Relaxed structures: Sn3N4

Films of Sn3N4 were cut with (0001) or (10-10) faces. Each has the bulk's composition, and bare surfaces. The in-plane lattice was held at the bulk's, and all atoms relaxed.

The (10-10) surface of Sn3N4 (P63/m), 7.6 Å film, relaxed in PBEsol (VASP):
14
Lattice="3.4351 0 0 0 8.832 0 0 0 20.4663" pbc="T T F"
N 0.859 6.406 6.306
Sn 2.576 6.095 7.213
N 2.576 4.437 8.602
Sn 2.576 2.481 8.926
N 2.576 7.201 9.164
N 0.859 1.352 9.318
Sn 0.859 7.99 9.962
Sn 2.576 5.258 10.504
N 2.576 3.064 11.148
N 0.859 6.047 11.303
Sn 0.859 1.935 11.54
N 0.859 8.811 11.864
Sn 0.859 7.153 13.254
N 2.576 6.842 14.161
